Relaxed structures: Zn2Sn2GeO8

Films of Zn2Sn2GeO8 with (100) faces were cut to different thicknesses. Each has the bulk's composition, and bare surfaces. Indices refer to the conventional cell of the ordered crystal (C2/m). The in-plane lattice was held at the bulk's, and all atoms relaxed.

Zn2Sn2GeO8 (C2/m), relaxed in PBEsol (VASP):
{"group": "C2/m", "cell": {"a": 11.122, "b": 3.129, "c": 10.417, "beta": 110.49}, "sites": [["Ge", "2a", 0, 0, 0], ["O", "4i", 0.0922, 0, 0.1911], ["O", "4i", 0.0943, 0.5, 0.9607], ["O", "4i", 0.0985, 0, 0.6976], ["O", "4i", 0.1422, 0.5, 0.4387], ["Sn", "4i", 0.0041, 0.5, 0.749], ["Zn", "4i", 0.1753, 0, 0.5626]]}

The (100) surface of Zn2Sn2GeO8 (C2/m), 5.2 Å film, relaxed in PBEsol (VASP):
13
Lattice="10.4193 0 0 0 3.1293 0 0 0 16.6448" pbc="T T F"
O 6.043 0 6.669
Zn 7.059 1.565 6.851
O 3.482 1.565 7.209
O 1.078 0 7.419
O 8.81 1.565 7.553
Sn 4.551 0 8.081
Ge 1.941 1.565 8.322
Sn 9.751 0 8.564
O 5.492 1.565 9.092
O 2.805 0 9.226
O 0.401 1.565 9.436
Zn 7.243 1.565 9.794
O 8.259 0 9.976

The (100) surface of Zn2Sn2GeO8 (C2/m), 10.4 Å film, relaxed in PBEsol (VASP):
26
Lattice="10.4193 0 0 0 3.1293 0 0 0 21.8523" pbc="T T F"
O 6.223 0 6.568
Zn 7.227 1.565 6.794
O 3.689 1.565 7.13
O 1.308 0 7.297
O 9.025 1.565 7.362
Sn 4.758 0 7.994
Ge 2.15 1.565 8.233
Sn 9.945 0 8.352
O 5.743 1.565 8.963
O 3.001 0 9.138
O 0.567 1.565 9.294
O 8.517 0 9.849
Zn 7.29 1.565 10.034
Zn 8.953 0 11.819
O 7.727 1.565 12.004
O 5.257 0 12.558
O 2.823 1.565 12.715
O 0.081 0 12.89
Sn 6.298 1.565 13.5
Ge 3.674 0 13.619
Sn 1.066 1.565 13.859
O 7.218 0 14.49
O 4.516 1.565 14.555
O 2.135 0 14.722
Zn 9.016 0 15.058
O 10.02 1.565 15.284

The (100) surface of Zn2Sn2GeO8 (C2/m), 15.6 Å film, relaxed in PBEsol (VASP):
39
Lattice="10.4193 0 0 0 3.1293 0 0 0 27.0597" pbc="T T F"
O 6.585 0 6.37
Zn 7.588 1.565 6.636
O 4.025 1.565 6.939
O 1.642 0 7.157
O 9.366 1.565 7.267
Sn 5.107 0 7.783
Ge 2.502 1.565 8.073
Sn 10.297 0 8.25
O 6.098 1.565 8.75
O 3.372 0 8.961
O 0.937 1.565 9.166
O 8.854 0 9.736
Zn 7.627 1.565 9.844
Zn 9.138 0 11.749
O 7.921 1.565 11.846
O 5.448 0 12.443
O 3.033 1.565 12.615
O 0.301 0 12.762
Sn 6.504 1.565 13.351
Ge 3.883 0 13.53
Sn 1.261 1.565 13.708
O 7.464 0 14.298
O 4.732 1.565 14.445
O 2.317 0 14.617
O 10.264 1.565 15.213
Zn 9.047 0 15.311
Zn 0.138 1.565 17.215
O 9.33 0 17.324
O 6.828 1.565 17.893
O 4.394 0 18.099
O 1.668 1.565 18.31
Sn 7.887 0 18.81
Ge 5.264 1.565 18.987
Sn 2.658 0 19.276
O 8.819 1.565 19.793
O 6.123 0 19.903
O 3.74 1.565 20.121
Zn 0.177 1.565 20.424
O 1.18 0 20.689
